Relaxed structures: MnAu4Ag

In MnAu4Ag, one Mn atom in 4 was replaced by Ni or Mo. All runs used one cell of 24 atoms, in which the atoms and the lattice relaxed.

Ni substituting for Mn in MnAu4Ag (P4/mmm), 1 in 4, spin-polarized, not the ground state, relaxed in r2SCAN:
{"group": "I4/mmm", "cell": {"a": 6.763, "c": 17.894}, "sites": [["Ag", "8f", 0.25, 0.25, 0.25], ["Au", "4e", 0, 0, 0.1672], ["Au", "4e", 0, 0, 0.3382], ["Au", "8g", 0, 0.5, 0.165], ["Au", "16m", 0.2451, 0.2451, 0.078], ["Mn", "2b", 0, 0, 0.5], ["Mn", "4c", 0, 0.5, 0], ["Ni", "2a", 0, 0, 0]]}

Ni substituting for Mn in MnAu4Ag (P4/mmm), 1 in 4, spin-polarized, not the ground state, relaxed in PBEsol:
{"group": "I4/mmm", "cell": {"a": 6.635, "c": 17.874}, "sites": [["Ag", "8f", 0.25, 0.25, 0.25], ["Au", "4e", 0, 0, 0.1661], ["Au", "4e", 0, 0, 0.3378], ["Au", "8g", 0, 0.5, 0.1646], ["Au", "16m", 0.2463, 0.2463, 0.0776], ["Mn", "2b", 0, 0, 0.5], ["Mn", "4c", 0, 0.5, 0], ["Ni", "2a", 0, 0, 0]]}

Mo substituting for Mn in MnAu4Ag (P4/mmm), 1 in 4, spin-polarized, not the ground state, relaxed in r2SCAN:
{"group": "I4/mmm", "cell": {"a": 6.907, "c": 17.505}, "sites": [["Ag", "8f", 0.25, 0.25, 0.25], ["Au", "4e", 0, 0, 0.1651], ["Au", "4e", 0, 0, 0.3338], ["Au", "8g", 0, 0.5, 0.1659], ["Au", "16m", 0.2476, 0.2476, 0.4194], ["Mn", "2b", 0, 0, 0.5], ["Mn", "4c", 0, 0.5, 0], ["Mo", "2a", 0, 0, 0]]}

Mo substituting for Mn in MnAu4Ag (P4/mmm), 1 in 4, spin-polarized, not the ground state, relaxed in PBEsol (doubtful):
{"group": "I4/mmm", "cell": {"a": 6.685, "c": 17.834}, "sites": [["Ag", "8f", 0.25, 0.25, 0.25], ["Au", "4e", 0, 0, 0.1623], ["Au", "4e", 0, 0, 0.3334], ["Au", "8g", 0, 0.5, 0.1656], ["Au", "16m", 0.2459, 0.2459, 0.4211], ["Mn", "2b", 0, 0, 0.5], ["Mn", "4c", 0, 0.5, 0], ["Mo", "2a", 0, 0, 0]]}
